Computed properties of Cs3RbAu7Sn2 (R3m)

This crystal was built from Cs4Au7Sn2 (R-3m) by replacing 25% of the Cs by Rb in an ordered pattern.

How was it computed?
VASP relaxed the cell in PBEsol, with PBE PAW potentials (Rb_sv, Sn_d, Cs_sv, Au), a 450 eV cutoff, Gaussian smearing of 0.1 eV. A copy was also relaxed with the machine-learned potential PET-OMat-S.

Computing times, on virtual CPUs of a shared server
Method | k-points | One run
PBEsol (VASP) | 6×6×6 | 3 min on 4 CPUs
PET-OMat-S | n/a | under 1 s on 1 CPU
One run is the wall time to compute the 13-atom cell from scratch, at fixed geometry with those k-points, plus any analysis of its bands, orbitals and charges, which differs between methods.

The density of states is a broadened average over interpolated bands, and can be 20% or more from the value at the Fermi level itself.

Where are the atoms?
The crystal is trigonal (R3m). Its primitive cell in fractional coordinates:
a, b, c = 6.855, 6.855, 10.488 Å; α, β, γ = 90°, 109.07°, 120°
Sn 0.9 0.45 0.3501
Sn 0.1003 0.5501 0.6504
Rb 0.6267 0.8133 0.44
Cs 0.3707 0.6853 0.056
Cs 0.6309 0.3155 0.9464
Cs 0.3744 0.1872 0.5616
Au 0.5763 0.7882 0.7671
Au 0.0198 0.2117 0.2316
Au 0.979 0.7882 0.7671
Au 0.0198 0.8081 0.2316
Au 0.979 0.1908 0.7671
Au 0.9996 0.9998 0.9994
Au 0.4235 0.2117 0.2316

What is known of its stability?
At 0 K, PET-OMat-S finds no imaginary vibration in a supercell of 52 atoms.

What does the calculation predict?
Formation energy (eV/atom): PBEsol gives −0.317, PET-OMat-S gives −0.395
Volume per atom (Å³): PBEsol gives 30.41, PET-OMat-S gives 32.74
Bulk modulus (GPa): PET-OMat-S gives 32
Density of states within 0.4 eV of E_F (states/eV per atom): PBEsol gives 0.26

It has no band gap in PBEsol.